Computed properties of Ti5Ni3Si8 (Pm)

Ti5Ni3Si8 was built from Ti5Pd3Si8 (Pm; itself made from TiSi by substitution) by replacing Pd by Ni.

Structure relaxed by PBEsol in the program VASP. Relaxed separately: the machine-learned potential MACE-MPA-0.

Computing times, on virtual CPUs of a shared server
Method | k-points | One run
PBEsol (VASP) | 5×8×3 | 2.9 min on 4 CPUs
MACE-MPA-0 | n/a | under 1 s on 1 CPU
One run is the wall time to compute the 16-atom cell from scratch, at fixed geometry with those k-points, plus any analysis of its bands, orbitals and charges, which differs between methods.

The density of states is a broadened average over interpolated bands, and can be 20% or more from the value at the Fermi level itself. The properties listed below are for a state with no moment on Ni.

The crystal is monoclinic (Pm). Its primitive cell in POSCAR format:
Ti5Ni3Si8
1.0
6.2052 0 0.327
0 -3.6604 0
-0.5001 0 -9.4661
Si Ti Ni
8 5 3
Direct
0.5442 0 0.5768
0.4707 0.5 0.9366
0.0102 0.5 0.8516
0.0563 0 0.6872
0.5786 0 0.1005
0.44 0.5 0.4212
0.8857 0.5 0.299
0.0106 0 0.1302
0.7066 0 0.8312
0.3382 0.5 0.6803
0.8276 0.5 0.571
0.286 0.5 0.1709
0.1333 0 0.4262
0.242 0 0.9234
0.6511 0 0.3437
0.819 0.5 0.0502

At 0 K, MACE-MPA-0 finds no imaginary vibration in a supercell of 64 atoms.

Method | Formation energy (eV/atom) | Volume per atom (Å³) | Bulk modulus (GPa) | Density of states within 0.4 eV of E_F (states/eV per atom)
PBEsol | −0.637 | 13.40 | n/a | 0.50
MACE-MPA-0 | −0.567 | 13.68 | 138 | n/a

It has no band gap in PBEsol, and the states at the Fermi level are mainly Ti d and Ni d.